Relaxed structures: Cd2ZnTe3

The amount of As in Cd2ZnTe3 was varied, by putting it in place of one Te atom (next to 2 Cd and 2 Zn) in cells of 30 and 12 atoms. In each cell the atoms and the lattice relaxed.

As substituting for Te (next to 2 Cd and 2 Zn) in Cd2ZnTe3 (Imm2), 6.67% As, relaxed in PBEsol (VASP):
30
Lattice="-6.6474 -3.1853 -6.6969 6.6474 3.1853 -6.6969 8.8507 -6.344 0" pbc="T T T"
Te -0.042 -1.52 -11.251
Cd 2.214 -3.179 -11.2
Cd 6.633 -3.174 -11.194
Te 4.422 -1.469 -11.231
Cd 4.427 -6.352 -8.916
Cd -0.002 -0.008 -8.885
Te 2.21 -4.658 -8.816
Te 11.1 -4.696 -8.83
Te 6.636 -4.644 -8.809
Cd 4.438 -0.149 -8.715
Te 4.423 -8.077 -6.697
Zn -2.195 -3.167 -6.697
Zn 11.037 -3.173 -6.697
Zn 2.406 -3.07 -6.697
Zn 6.464 -3.044 -6.697
Te 0.048 -1.756 -6.697
As 4.424 -1.754 -6.697
Te 8.811 -1.736 -6.697
Te 13.272 -1.725 -6.697
Zn 6.653 3.171 -6.697
Cd 4.438 -0.149 -4.679
Te 2.21 -4.658 -4.577
Te 11.1 -4.696 -4.564
Te 6.636 -4.644 -4.585
Cd 4.427 -6.352 -4.478
Cd -0.002 -0.008 -4.509
Cd 2.214 -3.179 -2.194
Cd 6.633 -3.174 -2.199
Te 4.422 -1.469 -2.163
Te -0.042 -1.52 -2.143

As substituting for Te (next to 2 Cd and 2 Zn) in Cd2ZnTe3 (Imm2), 16.7% As, relaxed in PBEsol (VASP):
12
Lattice="2.1881 3.1677 6.6062 -2.1881 -3.1677 6.6062 4.397 -6.3501 0" pbc="T T T"
Te -0.027 -1.478 2.117
Cd 2.189 -3.169 2.16
Te 2.236 -4.673 4.519
Cd 0.007 -0.128 4.609
Zn -2.04 -3.053 6.606
Zn 2.042 -3.074 6.606
As 0.008 -1.773 6.606
Te 4.387 -1.77 6.606
Cd 0.007 -0.128 8.603
Te 2.236 -4.673 8.693
Cd 2.189 -3.169 11.052
Te -0.027 -1.478 11.095
